Relaxed structures: As4Se3

In As4Se3, one Se atom in 21 (6-fold site) was replaced by S, Te or Bi. All runs used one cell of 49 atoms, in which the atoms and the lattice relaxed.

As4Se3 (R-3m), relaxed in optPBE-vdW (VASP):
{"group": "R-3m", "cell": {"a": 3.834, "c": 40.067}, "sites": [["As", "6c", 0, 0, 0.15], ["As", "6c", 0, 0, 0.2888], ["Se", "3a", 0, 0, 0], ["Se", "6c", 0, 0, 0.4148]]}

As4Se3 (R-3m), relaxed in r2SCAN+D3(BJ)-ATM (our DFT code):
{"group": "R-3m", "cell": {"a": 3.744, "c": 40.108}, "sites": [["As", "6c", 0, 0, 0.1503], ["As", "6c", 0, 0, 0.2897], ["Se", "3a", 0, 0, 0], ["Se", "6c", 0, 0, 0.4134]]}

S substituting for Se (6-fold site) in As4Se3 (R-3m), 1 in 21, relaxed in r2SCAN+D3(BJ) (our DFT code):
{"group": "R-3", "cell": {"a": 9.89, "c": 39.608}, "sites": [["As", "6c", 0, 0, 0.1499], ["As", "6c", 0, 0, 0.2896], ["As", "18f", 0.047, 0.2388, 0.3781], ["As", "18f", 0.0475, 0.2377, 0.8169], ["As", "18f", 0.0479, 0.2381, 0.5165], ["As", "18f", 0.049, 0.2369, 0.9573], ["S", "3a", 0, 0, 0], ["Se", "6c", 0, 0, 0.4149], ["Se", "18f", 0.0441, 0.2384, 0.253], ["Se", "18f", 0.0465, 0.2378, 0.0807], ["Se", "18f", 0.0479, 0.2387, 0.667]]}

S substituting for Se (6-fold site) in As4Se3 (R-3m), 1 in 21, relaxed in rVV10 (our DFT code):
{"group": "R-3", "cell": {"a": 10.21, "c": 39.001}, "sites": [["As", "6c", 0, 0, 0.1496], ["As", "6c", 0, 0, 0.2876], ["As", "18f", 0.0472, 0.2386, 0.3796], ["As", "18f", 0.0476, 0.238, 0.8164], ["As", "18f", 0.0478, 0.2381, 0.517], ["As", "18f", 0.0482, 0.2363, 0.9554], ["S", "3a", 0, 0, 0], ["Se", "6c", 0, 0, 0.4174], ["Se", "18f", 0.0442, 0.2383, 0.2502], ["Se", "18f", 0.047, 0.2376, 0.0834], ["Se", "18f", 0.0481, 0.2386, 0.6669]]}

S substituting for Se (6-fold site) in As4Se3 (R-3m), 1 in 21, relaxed in optPBE-vdW (VASP):
{"group": "R-3", "cell": {"a": 10.123, "c": 40.143}, "sites": [["As", "6c", 0, 0, 0.1498], ["As", "6c", 0, 0, 0.2891], ["As", "18f", 0.0473, 0.2386, 0.3782], ["As", "18f", 0.0476, 0.2379, 0.8167], ["As", "18f", 0.0478, 0.2381, 0.5167], ["As", "18f", 0.0483, 0.2363, 0.9568], ["S", "3a", 0, 0, 0], ["Se", "6c", 0, 0, 0.4151], ["Se", "18f", 0.044, 0.2383, 0.2526], ["Se", "18f", 0.0468, 0.2377, 0.0811], ["Se", "18f", 0.048, 0.2386, 0.6669]]}

S substituting for Se (6-fold site) in As4Se3 (R-3m), 1 in 21, relaxed in r2SCAN+D3(BJ)-ATM (our DFT code):
{"group": "R-3", "cell": {"a": 9.884, "c": 40.26}, "sites": [["As", "6c", 0, 0, 0.1499], ["As", "6c", 0, 0, 0.2905], ["As", "18f", 0.0468, 0.2393, 0.3779], ["As", "18f", 0.0474, 0.2373, 0.8172], ["As", "18f", 0.048, 0.2381, 0.5163], ["As", "18f", 0.0503, 0.2378, 0.958], ["S", "3a", 0, 0, 0], ["Se", "6c", 0, 0, 0.4142], ["Se", "18f", 0.0442, 0.2387, 0.2541], ["Se", "18f", 0.0456, 0.2378, 0.0796], ["Se", "18f", 0.0481, 0.2389, 0.6673]]}

S substituting for Se (6-fold site) in As4Se3 (R-3m), 1 in 21, relaxed in HSE06+D3(BJ) (our DFT code):
{"group": "R-3", "cell": {"a": 9.814, "c": 37.268}, "sites": [["As", "6c", 0, 0, 0.149], ["As", "6c", 0, 0, 0.2877], ["As", "18f", 0.0473, 0.2385, 0.3798], ["As", "18f", 0.0475, 0.2377, 0.816], ["As", "18f", 0.0479, 0.2381, 0.5175], ["As", "18f", 0.0482, 0.236, 0.9553], ["S", "3a", 0, 0, 0], ["Se", "6c", 0, 0, 0.4185], ["Se", "18f", 0.0443, 0.2383, 0.2493], ["Se", "18f", 0.0471, 0.2377, 0.0844], ["Se", "18f", 0.0477, 0.2385, 0.6669]]}

Te substituting for Se (6-fold site) in As4Se3 (R-3m), 1 in 21, relaxed in r2SCAN+D3(BJ) (our DFT code):
{"group": "R-3", "cell": {"a": 9.926, "c": 40.189}, "sites": [["As", "6c", 0, 0, 0.151], ["As", "6c", 0, 0, 0.2799], ["As", "18f", 0.0371, 0.2412, 0.9552], ["As", "18f", 0.0393, 0.2324, 0.377], ["As", "18f", 0.0464, 0.2378, 0.5162], ["As", "18f", 0.0479, 0.2394, 0.8168], ["Se", "6c", 0, 0, 0.413], ["Se", "18f", 0.0459, 0.2369, 0.6632], ["Se", "18f", 0.0554, 0.2382, 0.2493], ["Se", "18f", 0.0581, 0.2403, 0.0808], ["Te", "3a", 0, 0, 0]]}

Te substituting for Se (6-fold site) in As4Se3 (R-3m), 1 in 21, relaxed in rVV10 (our DFT code):
{"group": "R-3", "cell": {"a": 10.259, "c": 39.065}, "sites": [["As", "6c", 0, 0, 0.15], ["As", "6c", 0, 0, 0.2847], ["As", "18f", 0.043, 0.2382, 0.9515], ["As", "18f", 0.0468, 0.238, 0.5168], ["As", "18f", 0.0477, 0.2385, 0.8163], ["As", "18f", 0.0483, 0.2352, 0.3779], ["Se", "6c", 0, 0, 0.416], ["Se", "18f", 0.0458, 0.2373, 0.6652], ["Se", "18f", 0.0507, 0.2391, 0.0846], ["Se", "18f", 0.0536, 0.2376, 0.2482], ["Te", "3a", 0, 0, 0]]}

Te substituting for Se (6-fold site) in As4Se3 (R-3m), 1 in 21, relaxed in optPBE-vdW (VASP):
{"group": "R-3", "cell": {"a": 10.175, "c": 40.246}, "sites": [["As", "6c", 0, 0, 0.1504], ["As", "6c", 0, 0, 0.2833], ["As", "18f", 0.0411, 0.8006, 0.9541], ["As", "18f", 0.043, 0.8091, 0.377], ["As", "18f", 0.0466, 0.8087, 0.5165], ["As", "18f", 0.0477, 0.809, 0.8166], ["Se", "6c", 0, 0, 0.4139], ["Se", "18f", 0.0463, 0.8085, 0.6645], ["Se", "18f", 0.0536, 0.814, 0.0818], ["Se", "18f", 0.0545, 0.817, 0.2498], ["Te", "3a", 0, 0, 0]]}

Te substituting for Se (6-fold site) in As4Se3 (R-3m), 1 in 21, relaxed in r2SCAN+D3(BJ)-ATM (our DFT code):
{"group": "R-3", "cell": {"a": 9.92, "c": 41.045}, "sites": [["As", "6c", 0, 0, 0.1512], ["As", "6c", 0, 0, 0.2791], ["As", "18f", 0.0354, 0.7933, 0.956], ["As", "18f", 0.0369, 0.8053, 0.3771], ["As", "18f", 0.0464, 0.8088, 0.5159], ["As", "18f", 0.0478, 0.8084, 0.8172], ["Se", "6c", 0, 0, 0.4121], ["Se", "18f", 0.046, 0.8094, 0.6624], ["Se", "18f", 0.0552, 0.8172, 0.2498], ["Se", "18f", 0.0612, 0.8202, 0.0798], ["Te", "3a", 0, 0, 0]]}

Te substituting for Se (6-fold site) in As4Se3 (R-3m), 1 in 21, relaxed in HSE06+D3(BJ) (our DFT code):
{"group": "R-3", "cell": {"a": 9.864, "c": 37.24}, "sites": [["As", "6c", 0, 0, 0.1496], ["As", "6c", 0, 0, 0.2833], ["As", "18f", 0.0441, 0.8087, 0.3786], ["As", "18f", 0.0443, 0.8026, 0.9527], ["As", "18f", 0.0467, 0.8087, 0.5173], ["As", "18f", 0.0478, 0.8092, 0.8158], ["Se", "6c", 0, 0, 0.4174], ["Se", "18f", 0.0471, 0.8094, 0.6656], ["Se", "18f", 0.0503, 0.8115, 0.085], ["Se", "18f", 0.0544, 0.8162, 0.2469], ["Te", "3a", 0, 0, 0]]}

Bi substituting for Se (6-fold site) in As4Se3 (R-3m), 1 in 21, relaxed in r2SCAN+D3(BJ) (our DFT code):
{"group": "R-3", "cell": {"a": 9.932, "c": 40.432}, "sites": [["As", "6c", 0, 0, 0.1509], ["As", "6c", 0, 0, 0.2756], ["As", "18f", 0.0334, 0.7908, 0.9569], ["As", "18f", 0.0363, 0.8022, 0.3789], ["As", "18f", 0.0468, 0.8086, 0.5159], ["As", "18f", 0.0474, 0.8093, 0.817], ["Bi", "3a", 0, 0, 0], ["Se", "6c", 0, 0, 0.4137], ["Se", "18f", 0.0463, 0.8098, 0.6623], ["Se", "18f", 0.0621, 0.8217, 0.0804], ["Se", "18f", 0.0655, 0.8253, 0.2468]]}

Bi substituting for Se (6-fold site) in As4Se3 (R-3m), 1 in 21, relaxed in rVV10 (our DFT code):
{"group": "R-3", "cell": {"a": 10.266, "c": 39.469}, "sites": [["As", "6c", 0, 0, 0.1495], ["As", "6c", 0, 0, 0.2777], ["As", "18f", 0.0361, 0.7953, 0.9546], ["As", "18f", 0.0394, 0.8046, 0.3796], ["As", "18f", 0.0462, 0.8086, 0.5166], ["As", "18f", 0.0465, 0.8093, 0.8169], ["Bi", "3a", 0, 0, 0], ["Se", "6c", 0, 0, 0.4163], ["Se", "18f", 0.0461, 0.8073, 0.6636], ["Se", "18f", 0.0567, 0.8169, 0.0832], ["Se", "18f", 0.0633, 0.8249, 0.246]]}

Bi substituting for Se (6-fold site) in As4Se3 (R-3m), 1 in 21, relaxed in optPBE-vdW (VASP):
{"group": "R-3", "cell": {"a": 10.181, "c": 40.62}, "sites": [["As", "6c", 0, 0, 0.1502], ["As", "6c", 0, 0, 0.2778], ["As", "18f", 0.0362, 0.2418, 0.9561], ["As", "18f", 0.0383, 0.2347, 0.3786], ["As", "18f", 0.0468, 0.238, 0.5163], ["As", "18f", 0.047, 0.2375, 0.8169], ["Bi", "3a", 0, 0, 0], ["Se", "6c", 0, 0, 0.4142], ["Se", "18f", 0.0462, 0.2381, 0.6633], ["Se", "18f", 0.0586, 0.2399, 0.081], ["Se", "18f", 0.0646, 0.2392, 0.2474]]}

Bi substituting for Se (6-fold site) in As4Se3 (R-3m), 1 in 21, relaxed in r2SCAN+D3(BJ)-ATM (our DFT code):
{"group": "R-3", "cell": {"a": 9.938, "c": 40.87}, "sites": [["As", "6c", 0, 0, 0.151], ["As", "6c", 0, 0, 0.2755], ["As", "18f", 0.0326, 0.7899, 0.9572], ["As", "18f", 0.0359, 0.8019, 0.3789], ["As", "18f", 0.0469, 0.8087, 0.5158], ["As", "18f", 0.0474, 0.8093, 0.8172], ["Bi", "3a", 0, 0, 0], ["Se", "6c", 0, 0, 0.4132], ["Se", "18f", 0.0463, 0.8099, 0.662], ["Se", "18f", 0.0634, 0.8226, 0.0798], ["Se", "18f", 0.066, 0.8257, 0.2472]]}

Bi substituting for Se (6-fold site) in As4Se3 (R-3m), 1 in 21, relaxed in HSE06+D3(BJ) (our DFT code):
{"group": "R-3", "cell": {"a": 9.851, "c": 37.811}, "sites": [["As", "6c", 0, 0, 0.15], ["As", "6c", 0, 0, 0.2773], ["As", "18f", 0.0369, 0.2425, 0.9549], ["As", "18f", 0.0384, 0.2355, 0.3801], ["As", "18f", 0.0463, 0.2381, 0.5169], ["As", "18f", 0.0476, 0.2385, 0.816], ["Bi", "3a", 0, 0, 0], ["Se", "6c", 0, 0, 0.4175], ["Se", "18f", 0.0466, 0.2371, 0.6641], ["Se", "18f", 0.0553, 0.2386, 0.084], ["Se", "18f", 0.062, 0.2396, 0.2448]]}
